Crystal record: Ba3In2O3S3 (Imm2)

The starting structure is that of Ba3In2O6 (I4/mmm), with half of the O replaced by S in one ordered arrangement.

Structure relaxed by r2SCAN in our DFT code. Also run on that structure: the hybrid PBEsol0 (our DFT code). Relaxed separately: PBEsol (our DFT code).

Computing times, on virtual CPUs of a shared Intel Xeon (Granite Rapids) server
Method | k-points | One run
r2SCAN (our DFT code) | 6×6×6 | 1.8 min on 1 CPU
r2SCAN (VASP) | 6×6×6 | not given
PBEsol (our DFT code) | 6×6×6 | 68 s on 1 CPU
LAK (VASP) | 6×6×6 | not given
PBEsol0 (our DFT code) | 3×3×3 | 6.4 min on 1 CPU
One run is the wall time to compute the 11-atom cell from scratch, at fixed geometry with those k-points, plus any analysis of its bands, orbitals and charges, which differs between methods.

A machine-learned potential finds that this structure, once disturbed, distorts and gains at least 76 meV per atom. The PBEsol0 k-mesh misses a band edge, which was reached by a step of 0.21 eV along the r2SCAN bands. The formation energy's elemental references include the S8 molecule.

The crystal is orthorhombic (Imm2). Its primitive cell in POSCAR format:
Ba3In2O3S3
1.0
0 -4.9314 0
-4.21 0 0
2.105 -2.4657 -12.4754
O S In Ba
3 3 2 3
Direct
0.1979 0.8021 0.6042
0.9376 0.5624 0.1247
0.112 0.388 0.776
0.7994 0.2006 0.4013
0.3986 0.1014 0.2027
0.5795 0.9205 0.8409
0.9018 0.0982 0.1964
0.1148 0.8852 0.7703
0.674 0.326 0.6521
0.2964 0.7036 0.4072
0.4879 0.5121 0.0242

Property | Method and value
Band gap (eV) | r2SCAN gives 1.03, PBEsol0 gives 2.32, PBEsol gives 0.75
Formation energy (eV/atom) | r2SCAN gives −1.925, PBEsol gives −1.726
Volume per atom (Å³) | r2SCAN gives 23.55, PBEsol gives 22.95
Harmonic-mean electron mass (m_e) | r2SCAN gives 0.419, PBEsol gives 0.399

In r2SCAN the gap is indirect; the valence edge is mainly O p and S p; the conduction edge is mainly In s and S p.

At 0 K, the machine-learned potential MACE-MPA-0 finds it unstable, with imaginary vibration at the zone centre (down to 114i cm⁻¹).